Relaxed structures: SnSb2Te4

One point defect at a time was put into SnSb2Te4: Sn vacancy; Te-on-Sn antisite; Sb vacancy. The perfect cell has 28 atoms. Its lattice was held, and the atoms relaxed.

A neutral Sn vacancy in SnSb2Te4 (R-3m), 28-atom cell, relaxed in rev-vdW-DF2 (VASP):
{"group": "R-3m", "cell": {"a": 8.736, "c": 41.434}, "sites": [["Sb", "6c", 0, 0, 0.42], ["Sb", "18h", 0.0008, 0.5004, 0.4277], ["Sn", "9e", 0, 0.5, 0], ["Te", "6c", 0, 0, 0.1355], ["Te", "6c", 0, 0, 0.2876], ["Te", "18h", 0.0029, 0.5014, 0.1337], ["Te", "18h", 0.0046, 0.5023, 0.7111]]}

A neutral Te-on-Sn antisite in SnSb2Te4 (R-3m), 28-atom cell, relaxed in rev-vdW-DF2 (VASP):
{"group": "R-3m", "cell": {"a": 8.736, "c": 41.434}, "sites": [["Sb", "6c", 0, 0, 0.4237], ["Sb", "18h", 0.0034, 0.5017, 0.4286], ["Sn", "9e", 0, 0.5, 0], ["Te", "3a", 0, 0, 0], ["Te", "6c", 0, 0, 0.1356], ["Te", "6c", 0, 0, 0.2872], ["Te", "18h", 0.0001, 0.5001, 0.1353], ["Te", "18h", 0.0041, 0.5021, 0.2867]]}

A neutral Sb vacancy in SnSb2Te4 (R-3m), 28-atom cell, relaxed in rev-vdW-DF2 (VASP):
{"group": "R3m", "cell": {"a": 8.736, "c": 41.434}, "sites": [["Sb", "3a", 0, 0, 0.5755], ["Sb", "9b", 0.0044, 0.5022, 0.5711], ["Sb", "9b", 0.0113, 0.5056, 0.4308], ["Sn", "3a", 0, 0, 0.0055], ["Sn", "9b", 0.004, 0.502, 0.0005], ["Te", "3a", 0, 0, 0.1361], ["Te", "3a", 0, 0, 0.2861], ["Te", "3a", 0, 0, 0.7122], ["Te", "3a", 0, 0, 0.8615], ["Te", "9b", 0.0095, 0.5048, 0.1339], ["Te", "9b", 0.1677, 0.3353, 0.6202], ["Te", "9b", 0.1678, 0.3355, 0.1978], ["Te", "9b", 0.1685, 0.3369, 0.0444]]}
